Crystal record: Fe2NF (R3m)

Fe2NF was derived from Co2NF (R3m; itself made from ZnO by substitution) by replacing Co by Fe.

Method
The geometry is from PBEsol (VASP, 520 eV cutoff) under symmetry constraints.

Computing times, on virtual CPUs of a shared server
Method | k-points | One run
PBEsol (VASP) | 14×14×14 | 3.9 min on 2 CPUs
One run is the wall time to compute the 4-atom cell from scratch, at fixed geometry with those k-points, plus any analysis of its bands, orbitals and charges, which differs between methods.

The density of states is a broadened average over interpolated bands, and can be 20% or more from the value at the Fermi level itself. The Fermi velocity is from interpolated bands, which at times puts it 10 to 20% too low. Bulk Fe2NF was computed with parallel spins. At its relaxed geometry under PBEsol, the lower of two antiparallel starts ends within 15 meV per magnetic atom, so the true order is left open.

Structure
The crystal is trigonal (R3m). Its primitive cell in JSON:
{"lattice_angstrom": [[-2.9643, 0.0, 0.0], [1.4821, -2.5672, 0.0], [1.4821, 0.8557, 5.6516]], "species": ["N", "F", "Fe", "Fe"], "fractional": [[0.2602, 0.1301, 0.3903], [0.2191, 0.6096, 0.8287], [0.0464, 0.0232, 0.0696], [0.9742, 0.4871, 0.4614]]}

Properties
Property | PBEsol
Formation energy (eV/atom) | −0.582
Spin moment per atom (μB) | 0.78
Volume per atom (Å³) | 10.75
Density of states at E_F (states/eV per atom) | 0.66
Mean Fermi velocity (10⁵ m/s) | 1.8

It has no band gap in PBEsol, and the states at the Fermi level are mainly Fe d. In GPAW, PBEsol gives a formation energy of −0.514 eV/atom. The machine-learned potential SevenNet-l3i5 has no result, as it relaxes the parent to another structure.